Relaxed structures: Ge

Hydrostatic pressure was applied to Ge. The atoms and the lattice relaxed at each pressure.

Ge (P63/mmc), at 1.5 GPa, relaxed in PBEsol (VASP):
{"group": "P6_3/mmc", "cell": {"a": 3.969, "c": 6.534}, "sites": [["Ge", "4f", "1/3", "2/3", 0.5627]]}

Ge (P63/mmc), at 1.5 GPa, relaxed in r2SCAN (VASP):
{"group": "P6_3/mmc", "cell": {"a": 3.973, "c": 6.555}, "sites": [["Ge", "4f", "1/3", "2/3", 0.5629]]}

Ge (P63/mmc), at 3 GPa, relaxed in PBEsol (VASP):
{"group": "P6_3/mmc", "cell": {"a": 3.942, "c": 6.499}, "sites": [["Ge", "4f", "1/3", "2/3", 0.5629]]}

Ge (P63/mmc), at 3 GPa, relaxed in r2SCAN (VASP):
{"group": "P6_3/mmc", "cell": {"a": 3.947, "c": 6.517}, "sites": [["Ge", "4f", "1/3", "2/3", 0.563]]}

Ge (P63/mmc), at 6 GPa, relaxed in PBEsol (VASP):
{"group": "P6_3/mmc", "cell": {"a": 3.897, "c": 6.43}, "sites": [["Ge", "4f", "1/3", "2/3", 0.563]]}

Ge (P63/mmc), at 6 GPa, relaxed in r2SCAN (VASP):
{"group": "P6_3/mmc", "cell": {"a": 3.901, "c": 6.457}, "sites": [["Ge", "4f", "1/3", "2/3", 0.5634]]}
